Relaxed structures: Zr3TiN4

In Zr3TiN4, one N atom in 16 (next to 1 Ti and 5 Zr) was replaced by C, P or Cl. All runs used one cell of 32 atoms, in which the atoms and the lattice relaxed.

Zr3TiN4 (P4/mmm), relaxed in r2SCAN (VASP):
{"group": "P4/mmm", "cell": {"a": 3.198, "c": 9.025}, "sites": [["N", "1c", 0.5, 0.5, 0], ["N", "1d", 0.5, 0.5, 0.5], ["N", "2g", 0, 0, 0.257], ["Ti", "1b", 0, 0, 0.5], ["Zr", "1a", 0, 0, 0], ["Zr", "2h", 0.5, 0.5, 0.2588]]}

C substituting for N (next to 1 Ti and 5 Zr) in Zr3TiN4 (P4/mmm), 1 in 16, relaxed in r2SCAN (VASP):
{"group": "I4mm", "cell": {"a": 6.411, "c": 18.064}, "sites": [["C", "2a", 0, 0, 0.129], ["N", "2a", 0, 0, 0.3722], ["N", "2a", 0, 0, 0.6285], ["N", "2a", 0, 0, 0.8706], ["N", "4b", 0, 0.5, 0.1286], ["N", "4b", 0, 0.5, 0.3716], ["N", "8c", 0.249, 0.249, 0.4996], ["N", "8c", 0.2494, 0.2494, 0.7502], ["Ti", "2a", 0, 0, 0.2468], ["Ti", "2a", 0, 0, 0.7481], ["Ti", "4b", 0, 0.5, 0.2518], ["Zr", "2a", 0, 0, 0.0025], ["Zr", "2a", 0, 0, 0.5019], ["Zr", "4b", 0, 0.5, 0.4986], ["Zr", "8c", 0.249, 0.249, 0.1295], ["Zr", "8c", 0.2498, 0.2498, 0.8705]]}

C substituting for N (next to 1 Ti and 5 Zr) in Zr3TiN4 (P4/mmm), 1 in 16, relaxed in PBEsol (VASP):
{"group": "I4mm", "cell": {"a": 6.364, "c": 17.92}, "sites": [["C", "2a", 0, 0, 0.1292], ["N", "2a", 0, 0, 0.3718], ["N", "2a", 0, 0, 0.6289], ["N", "2a", 0, 0, 0.8703], ["N", "4b", 0, 0.5, 0.1288], ["N", "4b", 0, 0.5, 0.3713], ["N", "8c", 0.2493, 0.2493, 0.4998], ["N", "8c", 0.2495, 0.2495, 0.7501], ["Ti", "2a", 0, 0, 0.2477], ["Ti", "2a", 0, 0, 0.7487], ["Ti", "4b", 0, 0.5, 0.2513], ["Zr", "2a", 0, 0, 0.0016], ["Zr", "2a", 0, 0, 0.5013], ["Zr", "4b", 0, 0.5, 0.499], ["Zr", "8c", 0.2495, 0.2495, 0.129], ["Zr", "8c", 0.2499, 0.2499, 0.871]]}

P substituting for N (next to 1 Ti and 5 Zr) in Zr3TiN4 (P4/mmm), 1 in 16, relaxed in r2SCAN (VASP):
{"group": "I4mm", "cell": {"a": 6.482, "c": 18.193}, "sites": [["N", "2a", 0, 0, 0.3733], ["N", "2a", 0, 0, 0.6276], ["N", "2a", 0, 0, 0.8693], ["N", "4b", 0, 0.5, 0.1286], ["N", "4b", 0, 0.5, 0.3718], ["N", "8c", 0.2466, 0.2466, 0.7509], ["N", "8c", 0.2484, 0.2484, 0.4986], ["P", "2a", 0, 0, 0.1285], ["Ti", "2a", 0, 0, 0.2572], ["Ti", "2a", 0, 0, 0.7528], ["Ti", "4b", 0, 0.5, 0.25], ["Zr", "2a", 0, 0, 0.4975], ["Zr", "2a", 0, 0, 0.9925], ["Zr", "4b", 0, 0.5, 0.0002], ["Zr", "8c", 0.2371, 0.2371, 0.6302], ["Zr", "8c", 0.2499, 0.2499, 0.3703]]}

P substituting for N (next to 1 Ti and 5 Zr) in Zr3TiN4 (P4/mmm), 1 in 16, relaxed in PBEsol (VASP):
{"group": "I4mm", "cell": {"a": 6.434, "c": 18.045}, "sites": [["N", "2a", 0, 0, 0.3733], ["N", "2a", 0, 0, 0.6281], ["N", "2a", 0, 0, 0.8689], ["N", "4b", 0, 0.5, 0.1289], ["N", "4b", 0, 0.5, 0.3714], ["N", "8c", 0.2473, 0.2473, 0.7508], ["N", "8c", 0.2489, 0.2489, 0.4989], ["P", "2a", 0, 0, 0.1289], ["Ti", "2a", 0, 0, 0.2578], ["Ti", "2a", 0, 0, 0.7524], ["Ti", "4b", 0, 0.5, 0.25], ["Zr", "2a", 0, 0, 0.4977], ["Zr", "2a", 0, 0, 0.9924], ["Zr", "4b", 0, 0.5, 0.0001], ["Zr", "8c", 0.2368, 0.2368, 0.6295], ["Zr", "8c", 0.2499, 0.2499, 0.3708]]}

Cl substituting for N (next to 1 Ti and 5 Zr) in Zr3TiN4 (P4/mmm), 1 in 16, relaxed in r2SCAN (VASP):
{"group": "I4mm", "cell": {"a": 6.479, "c": 18.183}, "sites": [["Cl", "2a", 0, 0, 0.1285], ["N", "2a", 0, 0, 0.3747], ["N", "2a", 0, 0, 0.6287], ["N", "2a", 0, 0, 0.8684], ["N", "4b", 0, 0.5, 0.1284], ["N", "4b", 0, 0.5, 0.3716], ["N", "8c", 0.2472, 0.2472, 0], ["N", "8c", 0.2479, 0.2479, 0.2498], ["Ti", "2a", 0, 0, 0.2645], ["Ti", "2a", 0, 0, 0.7528], ["Ti", "4b", 0, 0.5, 0.2491], ["Zr", "2a", 0, 0, 0.497], ["Zr", "2a", 0, 0, 0.9857], ["Zr", "4b", 0, 0.5, 0.0011], ["Zr", "8c", 0.2288, 0.2288, 0.6297], ["Zr", "8c", 0.2489, 0.2489, 0.3704]]}

Cl substituting for N (next to 1 Ti and 5 Zr) in Zr3TiN4 (P4/mmm), 1 in 16, relaxed in PBEsol (VASP):
{"group": "I4mm", "cell": {"a": 6.426, "c": 18.039}, "sites": [["Cl", "2a", 0, 0, 0.129], ["N", "2a", 0, 0, 0.3744], ["N", "2a", 0, 0, 0.6289], ["N", "2a", 0, 0, 0.8683], ["N", "4b", 0, 0.5, 0.1286], ["N", "4b", 0, 0.5, 0.3713], ["N", "8c", 0.2479, 0.2479, 0.9999], ["N", "8c", 0.2482, 0.2482, 0.2498], ["Ti", "2a", 0, 0, 0.2638], ["Ti", "2a", 0, 0, 0.7525], ["Ti", "4b", 0, 0.5, 0.2495], ["Zr", "2a", 0, 0, 0.4974], ["Zr", "2a", 0, 0, 0.9869], ["Zr", "4b", 0, 0.5, 0.0007], ["Zr", "8c", 0.2301, 0.2301, 0.6291], ["Zr", "8c", 0.2494, 0.2494, 0.3708]]}
